Computed properties of Fe2MoNi2 (C2/m)

Fe2MoNi2 was modelled from Fe3Ni2 (C2/m; itself made from Fe by substitution) by replacing 33.3% of the Fe by Mo in an ordered pattern.

Method
PBE: plane-wave DFT (our DFT code), gave the structure
PET-OMat-S: machine-learned potential, relaxed for itself

Computing times, on virtual CPUs of a shared Intel Xeon (Granite Rapids) server
Method | k-points | One run
PBE (our DFT code) | 10×10×15 | 2.2 min on 6 CPUs
LAK (VASP) | 10×10×15 | not given
PET-OMat-S | n/a | under 1 s on 1 CPU
One run is the wall time to compute the 5-atom cell from scratch, at fixed geometry with those k-points, plus any analysis of its bands, orbitals and charges, which differs between methods.

The density of states is a broadened average over interpolated bands, and can be 20% or more from the value at the Fermi level itself. Bulk Fe2MoNi2 was computed with parallel spins. At its relaxed geometry under PBE, the lower of two antiparallel starts ends about 45 meV per magnetic atom higher, and no other order was tried.

Structure
The crystal is monoclinic (C2/m). Its primitive cell in POSCAR format:
Fe2MoNi2
1.0
-1.1746 -2.0995 -5.8163
-1.1746 2.0995 -5.8163
2.5164 0 0.1223
Mo Fe Ni
1 2 2
Direct
0 0 0
0.3984 0.3984 0.5065
0.6016 0.6016 0.4935
0.7888 0.7888 0.2638
0.2112 0.2112 0.7362

Stability
At 0 K, PET-OMat-S finds no imaginary vibration in a supercell of 80 atoms. In PBE it is unstable against its elements.

Properties
Property | PBE | PET-OMat-S
Formation energy (eV/atom) | 0.059 | 0.073
Spin moment per atom (μB) | 1.04 | n/a
Volume per atom (Å³) | 12.17 | 12.04
Bulk modulus (GPa) | n/a | 190
Density of states within 0.4 eV of E_F (states/eV per atom) | 1.04 | n/a

It has no band gap in PBE, and the states at the Fermi level are mainly Ni d and Fe d.